Relaxed structures from a DFT study of As on Se's site in InSe (R3m)

They can include metastable forms and reference structures, such as a clean host or a free molecule. Learned potentials proposed many of the starting structures, and made any amorphous part.

A periodic cell (AsIn24Se23, charge -1), relaxed in r2SCAN+rVV10:
48
Lattice="-8.0384 2.3205 -8.4174 -2.0096 -8.1217 -8.4174 -10.048 1.1602 8.4174" pbc="T T T"
In -10.044 -5.805 -14.043
Se -10.042 -3.475 -12.785
As -10.062 -5.807 -9.978
Se -6.012 -5.798 -9.699
Se -12.072 -2.308 -9.701
Se -8.029 -2.308 -9.706
In -11.93 -4.708 -8.529
In -8.18 -4.721 -8.535
In -16.073 -4.637 -8.417
In -14.06 -1.16 -8.413
In -10.051 -1.173 -8.443
In -6.041 -1.158 -8.428
In -8.042 2.315 -8.417
In -12.047 -4.641 -5.731
In -8.042 -4.644 -5.733
In -10.048 -1.166 -5.651
In -16.073 -4.645 -5.633
In -4.021 -4.639 -5.646
In -14.055 -1.153 -5.632
In -6.031 -1.166 -5.643
Se -14.042 -5.795 -4.388
Se -10.044 -5.808 -4.417
Se -6.039 -5.799 -4.39
Se -16.071 -2.32 -4.363
Se -12.049 -2.341 -4.378
Se -8.036 -2.339 -4.382
Se -4.01 -2.318 -4.373
Se -14.076 1.175 -4.382
Se -10.05 1.155 -4.365
Se -6.022 1.151 -4.354
Se -12.052 -4.649 -1.271
Se -8.031 -4.639 -1.279
Se -14.076 -1.159 -1.282
Se -10.063 -1.181 -1.294
Se -6.026 -1.185 -1.287
Se -2.003 -1.158 -1.282
Se -16.08 2.332 -1.275
Se -12.079 2.327 -1.276
In -8.04 0.142 -0.123
In -14.072 -3.481 -0.011
In -10.04 -3.475 -0.01
In -12.053 0.001 -0.026
In -4.032 -0.002 -0.031
In -8.039 -0.003 2.679
In -10.04 -3.469 2.774
In -12.049 0.003 2.762
In -4.02 -0.004 2.76
Se -10.032 -1.144 4.037

A periodic cell (AsIn24Se23, atomic moments summing to 0.7 μB), relaxed in r2SCAN+rVV10:
48
Lattice="-8.0384 2.3205 -8.4174 -2.0096 -8.1217 -8.4174 -10.048 1.1602 8.4174" pbc="T T T"
In -10.046 -5.807 -14.055
Se -10.039 -3.488 -12.786
As -10.044 -5.799 -9.873
Se -5.981 -5.801 -9.699
Se -12.067 -2.286 -9.7
Se -8.012 -2.275 -9.692
In -11.971 -4.678 -8.546
In -8.112 -4.683 -8.549
In -16.078 -4.635 -8.416
In -14.063 -1.158 -8.415
In -10.047 -1.154 -8.444
In -12.052 -4.636 -5.74
In -8.023 -4.636 -5.742
In -10.043 -1.158 -5.65
In -16.071 -4.639 -5.628
In -4.01 -4.64 -5.642
In -14.058 -1.163 -5.634
In -6.019 -1.156 -5.636
Se -10.036 -5.803 -4.463
Se -14.036 -5.796 -4.403
Se -6.035 -5.795 -4.405
Se -16.069 -2.32 -4.36
Se -12.044 -2.343 -4.394
Se -8.03 -2.341 -4.402
Se -4.002 -2.317 -4.378
Se -14.077 1.168 -4.399
Se -10.044 1.158 -4.368
Se -6.025 1.161 -4.358
Se -12.042 -4.646 -1.278
Se -8.031 -4.641 -1.269
Se -14.062 -1.156 -1.278
Se -10.064 -1.196 -1.29
Se -6.002 -1.189 -1.288
Se -1.995 -1.153 -1.289
Se -16.075 2.339 -1.277
Se -12.091 2.328 -1.28
In -8.031 0.088 -0.141
In -14.05 -3.478 -0.013
In -10.041 -3.486 -0.008
In -16.063 0.019 -0.009
In -12.045 0.007 -0.032
In -4.016 0 -0.03
In -8.027 -0.006 2.67
In -10.039 -3.483 2.78
In -12.046 0 2.758
In -4.016 -0.004 2.763
Se -10.018 -1.148 4.011
In -10.048 1.161 8.407

A periodic cell (AsIn24Se23, charge -1), relaxed in r2SCAN+rVV10:
48
Lattice="-8.0384 2.3205 -8.4174 -2.0096 -8.1217 -8.4174 -10.048 1.1602 8.4174" pbc="T T T"
In -10.046 -5.793 -14.112
Se -10.025 -3.479 -12.84
Se -10.053 -5.789 -9.675
Se -6.052 -5.789 -9.709
Se -12.049 -2.336 -9.715
Se -8.053 -2.339 -9.718
In -16.071 -4.646 -8.488
In -12.068 -4.639 -8.362
In -8.047 -4.635 -8.357
In -10.05 -1.163 -8.442
In -6.047 -1.173 -8.449
In -16.068 -4.641 -5.702
In -4.017 -4.638 -5.677
In -10.044 -1.16 -5.651
In -6.033 -1.17 -5.664
In -14.069 -1.138 -5.703
In -11.927 -4.697 -5.562
In -8.167 -4.703 -5.552
Se -14.088 -5.793 -4.411
Se -6.001 -5.791 -4.399
Se -16.073 -2.319 -4.435
Se -12.08 -2.289 -4.411
Se -8.024 -2.291 -4.376
Se -4.004 -2.315 -4.404
Se -14.057 1.152 -4.404
Se -10.034 1.177 -4.407
Se -6.025 1.174 -4.421
As -10.05 -5.801 -4.128
Se -8.035 -4.646 -1.351
Se -12.07 -4.637 -1.346
Se -14.077 -1.158 -1.312
Se -2.021 -1.164 -1.316
Se -10.034 -1.141 -1.312
Se -6.045 -1.144 -1.316
Se -16.082 2.304 -1.324
Se -12.035 2.33 -1.32
In -10.048 -3.481 -0.079
In -6.031 -3.478 -0.066
In -12.057 0.009 -0.052
In -14.07 -3.484 -0.043
In -8.037 0.009 0.04
In -4.031 0.001 -0.037
In -10.041 -3.47 2.704
In -12.045 0.015 2.736
In -4.026 0.012 2.753
In -8.034 0.157 2.838
Se -10.053 -1.179 3.991
In -10.053 1.163 8.351

A periodic cell (AsIn24Se23, charge +1), relaxed in r2SCAN+rVV10:
48
Lattice="-8.0384 2.3205 -8.4174 -2.0096 -8.1217 -8.4174 -10.048 1.1602 8.4174" pbc="T T T"
In -10.097 -5.784 -14.065
Se -10.116 -3.499 -12.767
Se -10.039 -5.888 -9.802
Se -12.061 -2.241 -9.833
Se -6.021 -5.788 -9.689
Se -8.058 -2.325 -9.709
In -11.994 -4.584 -8.651
In -16.065 -4.666 -8.645
In -8.098 -4.676 -8.508
In -10.067 -1.109 -8.49
In -2.039 -8.102 -8.435
In -6.042 -1.186 -8.426
In -4.08 -4.606 -8.332
In -16.338 -4.505 -5.87
In -11.634 -4.319 -5.925
In -8.299 -4.565 -5.703
In -14.065 -1.169 -5.7
In -10.045 -1.018 -5.692
In -18.093 -1.31 -5.643
In -6.016 -1.162 -5.645
In -4.124 -4.582 -5.545
Se -6.263 -5.756 -4.402
Se -15.996 -2.433 -4.358
Se -8.087 -2.262 -4.399
Se -12.011 -2.218 -4.403
Se -14.068 1.124 -4.387
Se -6 1.185 -4.385
Se -13.054 -5.941 -4.334
Se -3.961 -2.207 -4.341
Se -10.078 1.238 -4.347
As -10.593 -6.007 -3.996
Se -8.06 -4.629 -1.367
Se -14.062 -1.162 -1.255
Se -10.031 -1.188 -1.263
Se -6.058 -1.142 -1.288
Se -2.018 -1.105 -1.337
Se -16.134 2.289 -1.319
Se -12.018 2.261 -1.312
Se -12.112 -4.584 -1.198
In -6.035 -3.482 -0.075
In -10.039 -3.507 -0.004
In -12.032 -0.049 0.02
In -4.035 0.003 -0.026
In -8.05 -0.016 0.055
In -11.862 -0.089 2.802
In -4.071 0.032 2.757
In -8.087 0.006 2.856
Se -9.989 -1.404 4.079

A periodic cell (AsIn64Se63, atomic moments summing to 0.6 μB), relaxed in r2SCAN+rVV10:
128
Lattice="-16.0767 0 0 -8.0384 -13.9229 0 -8.0384 -4.641 16.8348" pbc="T T T"
In -24.116 -13.926 2.763
In -20.098 -13.922 2.769
In -16.079 -13.924 2.762
In -12.06 -13.924 2.767
In -22.106 -10.445 2.769
In -18.089 -10.442 2.764
In -14.068 -10.442 2.764
In -10.049 -10.443 2.769
In -20.097 -6.962 2.761
In -16.079 -6.959 2.764
In -12.058 -6.96 2.763
In -8.04 -6.96 2.76
In -18.088 -3.485 2.767
In -14.068 -3.485 2.769
In -10.049 -3.483 2.761
In -6.031 -3.482 2.76
Se -20.097 -11.603 4.038
Se -16.078 -11.604 4.03
Se -12.057 -11.605 4.034
Se -8.04 -11.612 4.041
Se -18.088 -8.122 4.032
Se -14.068 -8.122 4.03
Se -10.048 -8.122 4.031
Se -6.031 -8.123 4.029
Se -16.078 -4.641 4.039
Se -12.054 -4.643 4.034
Se -8.039 -4.643 4.03
Se -4.024 -4.643 4.031
Se -14.073 -1.16 4.041
Se -10.048 -1.164 4.03
Se -6.031 -1.162 4.03
Se -2.006 -1.159 4.039
As -24.117 -13.918 7.024
Se -20.051 -13.924 7.112
Se -16.078 -13.913 7.121
Se -12.104 -13.925 7.11
Se -22.086 -10.402 7.111
Se -18.084 -10.44 7.125
Se -14.071 -10.442 7.122
Se -10.068 -10.4 7.114
Se -20.089 -6.968 7.121
Se -16.079 -6.966 7.121
Se -12.063 -6.965 7.119
Se -8.039 -6.957 7.12
Se -18.115 -3.517 7.108
Se -14.04 -3.52 7.112
Se -10.045 -3.483 7.119
Se -6.035 -3.482 7.12
In -24.115 -16.199 8.265
In -26.086 -12.783 8.275
In -22.146 -12.784 8.273
In -18.079 -12.755 8.397
In -14.074 -12.756 8.397
In -20.087 -9.279 8.399
In -16.076 -9.281 8.393
In -12.069 -9.276 8.395
In -8.035 -9.281 8.376
In -18.085 -5.808 8.395
In -14.069 -5.814 8.393
In -10.052 -5.803 8.383
In -6.023 -5.804 8.383
In -12.056 -2.317 8.371
In -8.039 -2.312 8.383
In -4.019 -2.318 8.372
In -24.114 -16.259 11.084
In -26.138 -12.751 11.09
In -22.09 -12.753 11.089
In -28.142 -16.247 11.159
In -20.078 -16.249 11.159
In -16.075 -16.242 11.171
In -18.07 -12.757 11.181
In -14.078 -12.755 11.181
In -24.113 -9.266 11.164
In -20.084 -9.272 11.182
In -16.073 -9.28 11.184
In -12.065 -9.273 11.179
In -22.104 -5.8 11.171
In -18.086 -5.812 11.179
In -14.063 -5.814 11.177
In -10.044 -5.799 11.172
Se -24.113 -13.925 12.342
Se -20.103 -13.919 12.41
Se -12.046 -13.918 12.41
Se -22.104 -10.453 12.412
Se -10.044 -10.451 12.412
Se -18.074 -3.473 12.41
Se -14.072 -3.472 12.406
Se -10.039 -3.483 12.45
Se -6.03 -3.482 12.446
Se -16.073 -13.932 12.46
Se -18.081 -10.441 12.459
Se -14.066 -10.439 12.459
Se -20.101 -6.954 12.458
Se -16.074 -6.962 12.458
Se -12.047 -6.956 12.455
Se -8.035 -6.954 12.45
Se -28.135 -16.246 15.54
Se -24.119 -16.24 15.534
Se -20.102 -16.244 15.541
Se -16.079 -16.248 15.544
Se -26.123 -12.767 15.533
Se -22.114 -12.766 15.536
Se -18.094 -12.768 15.542
Se -14.067 -12.768 15.543
Se -24.117 -9.285 15.537
Se -20.102 -9.284 15.541
Se -16.08 -9.283 15.538
Se -12.059 -9.284 15.539
Se -22.108 -5.805 15.541
Se -18.091 -5.799 15.542
Se -14.07 -5.799 15.539
Se -10.051 -5.805 15.544
In -26.126 -15.082 16.809
In -22.112 -15.083 16.809
In -18.089 -15.087 16.81
In -14.067 -15.087 16.811
In -24.119 -11.603 16.81
In -20.104 -11.604 16.809
In -16.08 -11.603 16.807
In -12.054 -11.604 16.808
In -22.11 -8.124 16.813
In -18.089 -8.124 16.809
In -14.07 -8.123 16.808
In -10.049 -8.128 16.811
In -20.101 -4.643 16.813
In -16.079 -4.637 16.808
In -12.061 -4.643 16.809
In -8.039 -4.646 16.809

A periodic cell (AsIn64Se63, charge -1), relaxed in r2SCAN+rVV10:
128
Lattice="-16.0767 0 0 -8.0384 -13.9229 0 -8.0384 -4.641 16.8348" pbc="T T T"
In -0.003 -0.002 0
In -24.115 -13.924 2.787
In -20.096 -13.925 2.762
In -16.076 -13.924 2.759
In -12.062 -13.924 2.76
In -22.105 -10.442 2.76
In -18.088 -10.444 2.757
In -14.066 -10.445 2.758
In -10.048 -10.44 2.76
In -20.095 -6.961 2.757
In -16.078 -6.96 2.757
In -12.056 -6.961 2.758
In -8.04 -6.962 2.758
In -18.088 -3.485 2.76
In -14.066 -3.484 2.762
In -10.048 -3.483 2.759
In -6.029 -3.482 2.758
Se -20.095 -11.603 4.033
Se -16.078 -11.603 4.03
Se -12.058 -11.603 4.032
Se -8.038 -11.592 4.035
Se -18.086 -8.123 4.03
Se -14.068 -8.123 4.027
Se -10.049 -8.119 4.031
Se -6.028 -8.119 4.028
Se -16.078 -4.644 4.034
Se -12.055 -4.644 4.032
Se -8.038 -4.643 4.03
Se -4.023 -4.645 4.03
Se -14.058 -1.169 4.038
Se -10.045 -1.163 4.029
Se -6.032 -1.164 4.032
Se -2.021 -1.168 4.033
As -24.124 -13.927 6.87
Se -20.078 -13.92 7.122
Se -16.08 -13.923 7.125
Se -12.084 -13.921 7.123
Se -22.095 -10.429 7.12
Se -18.09 -10.444 7.131
Se -14.072 -10.444 7.128
Se -10.066 -10.425 7.122
Se -20.099 -6.965 7.124
Se -16.082 -6.965 7.126
Se -12.063 -6.966 7.125
Se -8.043 -6.96 7.117
Se -18.101 -3.504 7.118
Se -14.063 -3.507 7.121
Se -10.049 -3.486 7.118
Se -6.039 -3.486 7.12
In -24.12 -16.104 8.285
In -26.005 -12.835 8.288
In -22.239 -12.839 8.286
In -18.096 -12.771 8.398
In -14.065 -12.769 8.399
In -20.109 -9.287 8.397
In -16.079 -9.283 8.396
In -12.055 -9.287 8.397
In -8.04 -9.295 8.376
In -18.092 -5.795 8.395
In -14.071 -5.798 8.396
In -10.053 -5.804 8.387
In -6.032 -5.806 8.386
In -12.071 -2.316 8.375
In -8.044 -2.32 8.387
In -4.014 -2.318 8.376
In -24.119 -16.253 11.078
In -26.13 -12.762 11.082
In -22.101 -12.761 11.079
In -28.123 -16.236 11.162
In -20.107 -16.237 11.161
In -16.08 -16.24 11.172
In -18.098 -12.77 11.179
In -14.058 -12.769 11.181
In -24.115 -9.294 11.162
In -20.107 -9.289 11.178
In -16.077 -9.282 11.18
In -12.051 -9.288 11.178
In -22.104 -5.805 11.171
In -18.088 -5.793 11.177
In -14.069 -5.794 11.177
In -10.052 -5.803 11.172
Se -24.115 -13.926 12.377
Se -20.113 -13.922 12.437
Se -16.079 -13.922 12.449
Se -12.043 -13.92 12.439
Se -22.111 -10.459 12.435
Se -10.045 -10.458 12.434
Se -18.088 -10.445 12.448
Se -20.096 -6.964 12.447
Se -16.079 -6.961 12.45
Se -12.06 -6.963 12.448
Se -8.04 -6.968 12.437
Se -18.078 -3.473 12.436
Se -14.079 -3.471 12.432
Se -10.054 -3.479 12.437
Se -6.025 -3.479 12.433
Se -14.068 -10.444 12.45
Se -28.136 -16.247 15.536
Se -24.116 -16.245 15.536
Se -20.097 -16.246 15.534
Se -26.126 -12.766 15.535
Se -22.107 -12.765 15.538
Se -18.088 -12.765 15.537
Se -14.069 -12.765 15.539
Se -24.116 -9.284 15.537
Se -20.098 -9.284 15.538
Se -16.079 -9.283 15.541
Se -12.059 -9.284 15.537
Se -18.088 -5.803 15.541
Se -14.069 -5.803 15.538
Se -16.079 -16.251 15.551
Se -22.112 -5.801 15.552
Se -10.046 -5.801 15.551
In -26.126 -15.085 16.807
In -22.106 -15.086 16.807
In -18.092 -15.084 16.811
In -14.064 -15.086 16.811
In -24.117 -11.605 16.807
In -20.098 -11.605 16.81
In -16.079 -11.605 16.809
In -12.056 -11.605 16.808
In -22.108 -8.127 16.813
In -18.09 -8.124 16.81
In -14.067 -8.122 16.81
In -10.049 -8.128 16.811
In -20.096 -4.64 16.814
In -16.077 -4.64 16.809
In -12.062 -4.639 16.812

A periodic cell (AsIn24Se23, net moment 1 μB), relaxed in HSE06:
48
Lattice="-8.0384 2.3205 -8.4174 -2.0096 -8.1217 -8.4174 -10.048 1.1602 8.4174" pbc="T T T"
In -10.046 -5.802 -14.059
Se -10.037 -3.494 -12.785
As -10.045 -5.797 -9.855
Se -5.982 -5.801 -9.69
Se -12.064 -2.29 -9.69
Se -8.014 -2.279 -9.684
In -8.103 -4.679 -8.551
In -11.984 -4.676 -8.548
In -16.079 -4.633 -8.415
In -14.063 -1.162 -8.417
In -10.046 -1.154 -8.445
In -12.054 -4.634 -5.736
In -8.019 -4.634 -5.738
In -10.044 -1.149 -5.651
In -16.076 -4.642 -5.627
In -4.002 -4.642 -5.64
In -14.059 -1.159 -5.636
In -6.013 -1.146 -5.635
Se -10.033 -5.805 -4.485
Se -14.037 -5.796 -4.416
Se -6.03 -5.798 -4.421
Se -16.068 -2.321 -4.376
Se -12.043 -2.339 -4.41
Se -8.028 -2.333 -4.423
Se -3.999 -2.319 -4.392
Se -14.071 1.173 -4.412
Se -10.035 1.164 -4.372
Se -6.034 1.168 -4.362
Se -12.044 -4.651 -1.265
Se -8.034 -4.64 -1.259
Se -14.068 -1.156 -1.263
Se -10.062 -1.198 -1.274
Se -6.007 -1.19 -1.276
Se -1.999 -1.153 -1.278
Se -16.072 2.339 -1.266
Se -12.094 2.326 -1.271
In -8.032 0.08 -0.141
In -14.05 -3.479 -0.012
In -10.043 -3.491 -0.004
In -16.067 0.021 -0.008
In -12.047 0.006 -0.033
In -4.019 0 -0.031
In -8.027 -0.011 2.676
In -10.043 -3.486 2.784
In -12.047 0.002 2.756
In -4.006 -0.007 2.761
Se -10.021 -1.149 3.998
In -10.048 1.157 8.405

A periodic cell (AsIn24Se23, charge -1), relaxed in HSE06:
48
Lattice="-8.0384 2.3205 -8.4174 -2.0096 -8.1217 -8.4174 -10.048 1.1602 8.4174" pbc="T T T"
In -10.043 -5.803 -14.045
Se -10.04 -3.474 -12.809
As -10.063 -5.808 -9.954
Se -6.013 -5.799 -9.675
Se -12.074 -2.308 -9.678
Se -8.031 -2.309 -9.682
In -11.931 -4.709 -8.526
In -8.182 -4.722 -8.532
In -16.076 -4.637 -8.414
In -4.025 -4.643 -8.425
In -14.062 -1.16 -8.41
In -10.053 -1.174 -8.44
In -6.042 -1.159 -8.426
In -8.043 2.314 -8.414
In -12.046 -4.639 -5.734
In -8.041 -4.643 -5.735
In -10.047 -1.165 -5.653
In -16.072 -4.644 -5.636
In -4.02 -4.638 -5.648
In -14.053 -1.152 -5.634
In -6.029 -1.165 -5.646
Se -14.04 -5.794 -4.412
Se -10.042 -5.807 -4.441
Se -6.037 -5.798 -4.414
Se -16.069 -2.319 -4.387
Se -12.047 -2.34 -4.402
Se -8.034 -2.338 -4.407
Se -4.008 -2.317 -4.396
Se -14.075 1.176 -4.406
Se -10.047 1.155 -4.389
Se -6.02 1.152 -4.378
Se -8.032 -4.64 -1.255
Se -14.077 -1.16 -1.259
Se -10.064 -1.182 -1.27
Se -6.027 -1.186 -1.264
Se -2.004 -1.159 -1.258
Se -16.082 2.331 -1.252
Se -12.081 2.326 -1.252
Se -12.054 -4.65 -1.247
In -8.041 0.141 -0.12
In -10.041 -3.476 -0.007
In -12.055 0 -0.023
In -4.034 -0.003 -0.028
In -8.037 -0.001 2.677
In -10.039 -3.468 2.772
In -12.048 0.004 2.76
In -4.019 -0.003 2.758
Se -10.03 -1.144 4.013

A periodic cell (AsIn24Se23, net moment 1 μB), relaxed in DD-RSH-CAM:
48
Lattice="-8.0384 2.3205 -8.4174 -2.0096 -8.1217 -8.4174 -10.048 1.1602 8.4174" pbc="T T T"
In -10.046 -5.803 -14.05
Se -10.037 -3.495 -12.774
As -10.045 -5.797 -9.863
Se -5.979 -5.802 -9.703
Se -12.065 -2.287 -9.702
Se -8.014 -2.276 -9.696
In -11.992 -4.672 -8.558
In -8.095 -4.675 -8.56
In -10.047 -1.153 -8.454
In -16.08 -4.633 -8.424
In -12.054 -4.635 -5.725
In -8.019 -4.635 -5.728
In -16.076 -4.642 -5.617
In -4.001 -4.643 -5.63
In -14.059 -1.159 -5.627
In -10.044 -1.148 -5.642
In -6.013 -1.146 -5.625
Se -10.033 -5.806 -4.473
Se -14.036 -5.797 -4.405
Se -6.03 -5.799 -4.41
Se -16.068 -2.321 -4.365
Se -12.042 -2.339 -4.399
Se -8.028 -2.333 -4.412
Se -3.999 -2.319 -4.381
Se -14.071 1.173 -4.401
Se -10.034 1.164 -4.361
Se -6.034 1.169 -4.352
Se -12.044 -4.65 -1.276
Se -8.034 -4.64 -1.27
Se -14.068 -1.156 -1.274
Se -10.064 -1.2 -1.286
Se -6.005 -1.192 -1.289
Se -2 -1.152 -1.289
Se -16.072 2.339 -1.277
Se -12.097 2.326 -1.283
In -8.032 0.072 -0.15
In -14.049 -3.479 -0.021
In -10.044 -3.492 -0.013
In -6.026 -3.483 -0.008
In -16.067 0.022 -0.017
In -12.048 0.006 -0.042
In -4.019 0 -0.04
In -8.026 -0.011 2.687
In -10.043 -3.486 2.793
In -12.047 0.001 2.765
In -4.006 -0.007 2.771
Se -10.02 -1.149 4.008
In -10.048 1.157 8.396

A periodic cell (AsIn24Se23, charge -1), relaxed in DD-RSH-CAM:
48
Lattice="-8.0384 2.3205 -8.4174 -2.0096 -8.1217 -8.4174 -10.048 1.1602 8.4174" pbc="T T T"
In -10.043 -5.804 -14.036
Se -10.04 -3.474 -12.798
As -10.064 -5.808 -9.965
Se -6.013 -5.799 -9.686
Se -12.074 -2.308 -9.689
Se -8.031 -2.309 -9.692
In -11.931 -4.709 -8.536
In -8.182 -4.722 -8.541
In -16.076 -4.637 -8.424
In -10.053 -1.174 -8.449
In -6.042 -1.159 -8.435
In -12.045 -4.64 -5.724
In -8.041 -4.643 -5.726
In -16.072 -4.644 -5.626
In -4.02 -4.638 -5.639
In -14.053 -1.152 -5.625
In -10.047 -1.165 -5.644
In -6.029 -1.165 -5.636
Se -14.04 -5.794 -4.401
Se -10.042 -5.807 -4.43
Se -6.036 -5.799 -4.404
Se -16.069 -2.319 -4.377
Se -12.047 -2.34 -4.391
Se -8.034 -2.339 -4.396
Se -4.008 -2.317 -4.386
Se -14.074 1.176 -4.395
Se -10.047 1.155 -4.379
Se -6.02 1.152 -4.368
Se -12.054 -4.65 -1.258
Se -8.032 -4.64 -1.265
Se -14.077 -1.159 -1.27
Se -10.065 -1.182 -1.281
Se -6.027 -1.186 -1.275
Se -2.004 -1.159 -1.269
Se -16.082 2.331 -1.262
Se -12.081 2.326 -1.263
In -8.042 0.142 -0.13
In -14.073 -3.482 -0.017
In -10.042 -3.476 -0.016
In -6.023 -3.481 -0.002
In -12.055 0 -0.033
In -4.034 -0.003 -0.038
In -0.005 -0.006 -0.006
In -8.037 -0.001 2.686
In -10.039 -3.468 2.781
In -12.047 0.004 2.769
In -4.019 -0.003 2.767
Se -10.03 -1.144 4.023
